Relaxed structures: ScNiP

Films of ScNiP with (010) faces were cut to different thicknesses. Each has the bulk's composition, and bare surfaces. The in-plane lattice was held at the bulk's, and all atoms relaxed.

The (010) surface of ScNiP (Pnma), 3.7 Å film, relaxed in r2SCAN (VASP):
12
Lattice="7.037 0 0 0 6.3337 0 0 0 14.8508" pbc="T T F"
P 4.39 1.455 6.485
P 6.165 4.622 6.485
Sc 2.291 2.966 6.592
Sc 1.227 6.133 6.592
Ni 6.483 2.307 6.764
Ni 4.072 5.474 6.764
Ni 2.965 0.86 8.087
Ni 0.554 4.027 8.087
Sc 5.81 0.201 8.259
Sc 4.746 3.368 8.259
P 0.872 1.712 8.365
P 2.647 4.878 8.365

The (010) surface of ScNiP (Pnma), 3.7 Å film, relaxed in PBEsol (VASP):
12
Lattice="7.0077 0 0 0 6.2689 0 0 0 14.8508" pbc="T T F"
P 4.388 1.43 6.477
P 6.123 4.564 6.477
Sc 2.293 2.947 6.589
Sc 1.211 6.081 6.589
Ni 6.463 2.275 6.766
Ni 4.048 5.409 6.766
Ni 2.959 0.859 8.085
Ni 0.545 3.994 8.085
Sc 5.797 0.188 8.262
Sc 4.715 3.322 8.262
P 0.884 1.705 8.374
P 2.62 4.839 8.374

The (010) surface of ScNiP (Pnma), 5.6 Å film, relaxed in r2SCAN (VASP):
18
Lattice="7.037 0 0 0 6.3337 0 0 0 16.7016" pbc="T T F"
P 4.232 1.362 6.41
P 6.323 4.529 6.41
Sc 2.209 3.083 6.506
Sc 1.309 6.249 6.506
Ni 6.534 2.223 6.66
Ni 4.022 5.39 6.66
Sc 5.705 0.121 8.351
Ni 2.994 1.069 8.351
P 0.811 1.767 8.351
Sc 4.851 3.287 8.351
Ni 0.525 4.236 8.351
P 2.707 4.934 8.351
Ni 6.534 2.223 10.042
Ni 4.022 5.39 10.042
Sc 2.209 3.083 10.196
Sc 1.309 6.249 10.196
P 4.232 1.362 10.292
P 6.323 4.529 10.292

The (010) surface of ScNiP (Pnma), 5.6 Å film, relaxed in PBEsol (VASP):
18
Lattice="7.0077 0 0 0 6.2689 0 0 0 16.7016" pbc="T T F"
P 4.298 1.383 6.433
P 6.214 4.517 6.433
Sc 2.255 3.017 6.524
Sc 1.249 6.152 6.524
Ni 6.522 2.246 6.687
Ni 3.99 5.38 6.687
Sc 5.714 0.131 8.351
Ni 3.026 0.98 8.351
P 0.858 1.723 8.351
Sc 4.798 3.265 8.351
Ni 0.478 4.115 8.351
P 2.646 4.857 8.351
Ni 6.522 2.246 10.014
Ni 3.99 5.38 10.014
Sc 2.255 3.017 10.178
Sc 1.249 6.152 10.178
P 4.298 1.383 10.268
P 6.214 4.517 10.268

The (010) surface of ScNiP (Pnma), 7.4 Å film, relaxed in r2SCAN (VASP):
24
Lattice="7.037 0 0 0 6.3337 0 0 0 18.5524" pbc="T T F"
P 4.267 1.404 6.42
P 6.289 4.571 6.42
Sc 2.222 3.038 6.549
Sc 1.297 6.205 6.549
Ni 6.557 2.275 6.656
Ni 3.998 5.442 6.656
Sc 5.736 0.12 8.294
P 0.823 1.711 8.335
Sc 4.819 3.287 8.294
P 2.696 4.878 8.335
Ni 3.06 0.969 8.4
Ni 0.458 4.136 8.4
P 4.341 1.455 10.218
Ni 6.579 2.198 10.152
P 6.214 4.622 10.218
Ni 3.977 5.365 10.152
Sc 2.218 3.047 10.258
Sc 1.301 6.214 10.258
Ni 3.039 0.891 11.896
Ni 0.48 4.058 11.896
Sc 5.74 0.129 12.004
Sc 4.815 3.295 12.004
P 0.748 1.763 12.133
P 2.77 4.929 12.133

The (010) surface of ScNiP (Pnma), 7.4 Å film, relaxed in PBEsol (VASP):
24
Lattice="7.0077 0 0 0 6.2689 0 0 0 18.5524" pbc="T T F"
P 4.296 1.404 6.443
P 6.216 4.538 6.443
Sc 2.243 2.998 6.561
Sc 1.261 6.132 6.561
Ni 6.516 2.267 6.681
Ni 3.996 5.401 6.681
Sc 5.723 0.121 8.32
P 0.836 1.701 8.339
Sc 4.789 3.256 8.32
P 2.668 4.835 8.339
Ni 3.059 0.941 8.391
Ni 0.445 4.075 8.391
P 4.34 1.433 10.213
Ni 6.562 2.194 10.161
Sc 2.219 3.013 10.232
P 6.172 4.568 10.213
Ni 3.949 5.328 10.161
Sc 1.285 6.148 10.232
Ni 3.012 0.868 11.872
Ni 0.492 4.002 11.872
Sc 5.746 0.137 11.991
Sc 4.765 3.271 11.991
P 0.792 1.731 12.109
P 2.712 4.865 12.109
